Relaxed structures: CsCl

Hydrostatic pressure was applied to CsCl. The atoms and the lattice relaxed at each pressure.

CsCl (Fm-3m), at 2 GPa, relaxed in PBE (GPAW):
{"group": "Fm-3m", "cell": {"a": 6.792}, "sites": [["Cl", "4b", 0, 0, 0.5], ["Cs", "4a", 0, 0, 0]]}

CsCl (Fm-3m), at 4 GPa, relaxed in PBE (GPAW):
{"group": "Fm-3m", "cell": {"a": 6.623}, "sites": [["Cl", "4b", 0, 0, 0.5], ["Cs", "4a", 0, 0, 0]]}

CsCl (Fm-3m), at 6 GPa, relaxed in r2SCAN (VASP):
{"group": "Fm-3m", "cell": {"a": 6.489}, "sites": [["Cl", "4b", 0, 0, 0.5], ["Cs", "4a", 0, 0, 0]]}

CsCl (Fm-3m), at 6 GPa, relaxed in PBE (GPAW):
{"group": "Fm-3m", "cell": {"a": 6.498}, "sites": [["Cl", "4b", 0, 0, 0.5], ["Cs", "4a", 0, 0, 0]]}
